Computed properties of Al2Co (P-3m1)

This crystal was derived from W2Mo (P-3m1; itself made from W by substitution) by replacing W by Al, then replacing Mo by Co.

VASP relaxed the cell in PBEsol, with PBE PAW potentials (Al, Co), a 450 eV cutoff, Gaussian smearing of 0.1 eV. That geometry also served for r2SCAN (VASP). A copy was also relaxed with the machine-learned potential SevenNet-l3i5.

Computing times, on virtual CPUs of a shared server
Method | k-points | Work | Runs | Total CPU time
PBEsol (VASP) | 10×10×14 | 6 cells of 3 atoms, relaxed, some with phonons and elastic constants | 92 | 2.6 h
r2SCAN (VASP) | 10×10×14 | 6 cells of 3 atoms, fixed geometry | 15 | 43 min
SevenNet-l3i5 | n/a | 6 cells of 3 atoms, relaxed, some with phonons and elastic constants | 82 | 2.3 min
This crystal was computed as one of a series. A total includes any relaxation, mostly from another method's geometry, and further runs for band edges, spin states, other properties or references, whose cells and meshes can differ.

A machine-learned potential finds that this structure, once disturbed, distorts and gains at least 108 meV per atom. The properties listed below are for a state with no moment on Co. The Fermi velocity is from interpolated bands, which at times puts it 10 to 20% too low. The density of states is a broadened average over interpolated bands, and can be 20% or more from the value at the Fermi level itself.

Property | Method and value
Formation energy (eV/atom) | PBEsol gives −0.253, SevenNet-l3i5 gives −0.307
Volume per atom (Å³) | PBEsol gives 12.73, SevenNet-l3i5 gives 13.05
Density of states at E_F (states/eV per atom) | PBEsol gives 0.39, r2SCAN gives 0.36
Highest phonon at Γ (cm⁻¹) | PBEsol gives 391, SevenNet-l3i5 gives 353
Mean Fermi velocity (10⁵ m/s) | PBEsol gives 5.5, r2SCAN gives 6.0

It has no band gap in PBEsol, and the states at the Fermi level are mainly Co d.

At 0 K, PBEsol finds almost no stiffness against one strain.

data_Al2Co
_symmetry_space_group_name_H-M 'P-3m1'
_symmetry_Int_Tables_number 164
_cell_length_a 4.035
_cell_length_b 4.035
_cell_length_c 2.709
_cell_angle_alpha 90
_cell_angle_beta 90
_cell_angle_gamma 120
loop_
_atom_site_label
_atom_site_fract_x
_atom_site_fract_y
_atom_site_fract_z
Co1 0 0 0
Al1 0.3333 0.6667 0.2802